Relaxed structures: Hf3ZrN

In Hf3ZrN, every N atom was replaced by C or O. Each began in the structure of Hf3ZrN, and the atoms and the lattice relaxed within its symmetry.

Hf3ZrN (Pm-3m), relaxed in vdW-DF3-opt1 (Quantum ESPRESSO):
{"group": "Pm-3m", "cell": {"a": 4.468}, "sites": [["Hf", "3c", 0, 0.5, 0.5], ["N", "1b", 0.5, 0.5, 0.5], ["Zr", "1a", 0, 0, 0]]}

Hf3ZrN (Pm-3m), relaxed in SCAN (GPAW):
{"group": "Pm-3m", "cell": {"a": 4.487}, "sites": [["Hf", "3c", 0, 0.5, 0.5], ["N", "1b", 0.5, 0.5, 0.5], ["Zr", "1a", 0, 0, 0]]}

Hf3ZrC (Pm-3m), relaxed in SCAN (GPAW):
{"group": "Pm-3m", "cell": {"a": 4.546}, "sites": [["C", "1b", 0.5, 0.5, 0.5], ["Hf", "3c", 0, 0.5, 0.5], ["Zr", "1a", 0, 0, 0]]}

Hf3ZrC (Pm-3m), relaxed in HSE06 (our DFT code):
{"group": "Pm-3m", "cell": {"a": 4.577}, "sites": [["C", "1b", 0.5, 0.5, 0.5], ["Hf", "3c", 0, 0.5, 0.5], ["Zr", "1a", 0, 0, 0]]}

Hf3ZrO (Pm-3m), relaxed in vdW-DF3-opt1 (Quantum ESPRESSO):
{"group": "Pm-3m", "cell": {"a": 4.461}, "sites": [["Hf", "3c", 0, 0.5, 0.5], ["O", "1b", 0.5, 0.5, 0.5], ["Zr", "1a", 0, 0, 0]]}

Hf3ZrO (Pm-3m), relaxed in SCAN (GPAW):
{"group": "Pm-3m", "cell": {"a": 4.482}, "sites": [["Hf", "3c", 0, 0.5, 0.5], ["O", "1b", 0.5, 0.5, 0.5], ["Zr", "1a", 0, 0, 0]]}
